Relaxed structures: AgAlO2

In AgAlO2, one Ag atom in 8 was replaced by V or Cr. All runs used one cell of 32 atoms, in which the atoms and the lattice relaxed.

V substituting for Ag in AgAlO2 (P63/mmc), 1 in 8, spin-polarized, relaxed in r2SCAN:
{"group": "P-6m2", "cell": {"a": 5.759, "c": 12.25}, "sites": [["Ag", "1f", "2/3", "1/3", 0.5], ["Ag", "3j", 0.5, 0, 0], ["Ag", "3k", 0.1662, 0.3324, 0.5], ["Al", "2h", "1/3", "2/3", 0.2498], ["Al", "6n", 0.334, 0.167, 0.2496], ["O", "2g", 0, 0, 0.1646], ["O", "2i", "2/3", "1/3", 0.3284], ["O", "6n", 0.1652, 0.3304, 0.3269], ["O", "6n", 0.5001, 0.0002, 0.1732], ["V", "1a", 0, 0, 0]]}

V substituting for Ag in AgAlO2 (P63/mmc), 1 in 8, spin-polarized, relaxed in PBEsol:
{"group": "P-6m2", "cell": {"a": 5.761, "c": 12.183}, "sites": [["Ag", "1f", "2/3", "1/3", 0.5], ["Ag", "3j", 0.5, 0.0001, 0], ["Ag", "3k", 0.1661, 0.3322, 0.5], ["Al", "2h", "1/3", "2/3", 0.2499], ["Al", "6n", 0.3345, 0.1672, 0.2496], ["O", "2g", 0, 0, 0.1624], ["O", "2i", "2/3", "1/3", 0.3293], ["O", "6n", 0.1649, 0.3297, 0.3274], ["O", "6n", 0.5001, 0.0002, 0.1729], ["V", "1a", 0, 0, 0]]}

V substituting for Ag in AgAlO2 (P63/mmc), 1 in 8, spin-polarized, relaxed in r2SCAN+rVV10:
{"group": "P-6m2", "cell": {"a": 5.74, "c": 12.223}, "sites": [["Ag", "1f", "2/3", "1/3", 0.5], ["Ag", "3j", 0.5, 0, 0], ["Ag", "3k", 0.1663, 0.3325, 0.5], ["Al", "2h", "1/3", "2/3", 0.2499], ["Al", "6n", 0.334, 0.167, 0.2496], ["O", "2g", 0, 0, 0.1646], ["O", "2i", "2/3", "1/3", 0.3286], ["O", "6n", 0.1652, 0.3305, 0.3272], ["O", "6n", 0.5001, 0.0002, 0.173], ["V", "1a", 0, 0, 0]]}

Cr substituting for Ag in AgAlO2 (P63/mmc), 1 in 8, spin-polarized, relaxed in r2SCAN:
{"group": "P-6m2", "cell": {"a": 5.758, "c": 12.227}, "sites": [["Ag", "1f", "2/3", "1/3", 0.5], ["Ag", "3j", 0.0001, 0.5, 0], ["Ag", "3k", 0.1664, 0.3327, 0.5], ["Al", "2h", "1/3", "2/3", 0.2499], ["Al", "6n", 0.3329, 0.1664, 0.249], ["Cr", "1a", 0, 0, 0], ["O", "2g", 0, 0, 0.1663], ["O", "2i", "2/3", "1/3", 0.3277], ["O", "6n", 0.0001, 0.5001, 0.1723], ["O", "6n", 0.1657, 0.3315, 0.327]]}

Cr substituting for Ag in AgAlO2 (P63/mmc), 1 in 8, spin-polarized, relaxed in PBEsol:
{"group": "P-6m2", "cell": {"a": 5.76, "c": 12.16}, "sites": [["Ag", "1f", "2/3", "1/3", 0.5], ["Ag", "3j", 0.0001, 0.5, 0], ["Ag", "3k", 0.1663, 0.3327, 0.5], ["Al", "2h", "1/3", "2/3", 0.25], ["Al", "6n", 0.3328, 0.1664, 0.249], ["Cr", "1a", 0, 0, 0], ["O", "2g", 0, 0, 0.1655], ["O", "2i", "2/3", "1/3", 0.3283], ["O", "6n", 0.0002, 0.5001, 0.1717], ["O", "6n", 0.1658, 0.3315, 0.3277]]}

Cr substituting for Ag in AgAlO2 (P63/mmc), 1 in 8, spin-polarized, relaxed in r2SCAN+rVV10:
{"group": "P-6m2", "cell": {"a": 5.738, "c": 12.199}, "sites": [["Ag", "1f", "2/3", "1/3", 0.5], ["Ag", "3j", 0.0001, 0.5, 0], ["Ag", "3k", 0.1664, 0.3327, 0.5], ["Al", "2h", "1/3", "2/3", 0.25], ["Al", "6n", 0.3328, 0.1664, 0.249], ["Cr", "1a", 0, 0, 0], ["O", "2g", 0, 0, 0.1661], ["O", "2i", "2/3", "1/3", 0.3279], ["O", "6n", 0.0002, 0.5001, 0.1721], ["O", "6n", 0.1658, 0.3315, 0.3273]]}
